Trigonal In2Ga3As3Bi2 from first principles

This crystal was built from In2Ga3As3Sb2 (R3m; itself made from GaAs by substitution) by replacing Sb by Bi.

Method
The geometry is from LDA (VASP, 450 eV cutoff) under symmetry constraints. Values from the machine-learned potential PET-OMat-S follow a separate relaxation.

Computing times, on virtual CPUs of a shared server
Method | k-points | One run
LDA (VASP) | 9×9×9 | 3 min on 6 CPUs
MS2 (VASP) | 9×9×9 | 18 min on 12 CPUs
PET-OMat-S | n/a | under 1 s on 1 CPU
One run is the wall time to compute the 10-atom cell from scratch, at fixed geometry with those k-points, plus any analysis of its bands, orbitals and charges, which differs between methods.

A machine-learned potential finds that this structure, once disturbed, distorts and gains at least 52 meV per atom. The density of states is a broadened average over interpolated bands, and can be 20% or more from the value at the Fermi level itself.

Properties
Property | Method and value
Formation energy (eV/atom) | LDA gives −0.041, PET-OMat-S gives −0.065
Volume per atom (Å³) | LDA gives 27.53, PET-OMat-S gives 29.64
Bulk modulus (GPa) | PET-OMat-S gives 39
Density of states at E_F (states/eV per atom) | LDA gives 0.17

It has no band gap in LDA.

Stability
At 0 K, PET-OMat-S finds a vibration that is very soft or unstable.

Structure
The crystal is trigonal (R3m). Its primitive cell in extended XYZ format, in Å:
10
Lattice="4.2179 0 0 -2.109 -3.6528 0 0 2.4352 -17.869" pbc="T T T"
Ga 2.109 -1.218 -7.455
Ga 0 0 -10.608
Ga 2.109 1.218 -13.743
As 0 -2.435 -6.744
As 2.109 -1.218 -9.899
As 0 0 -13.063
In 2.109 -1.218 -17.821
In 0 -2.435 -4.152
Bi 0 0 -2.789
Bi 2.109 1.218 -16.473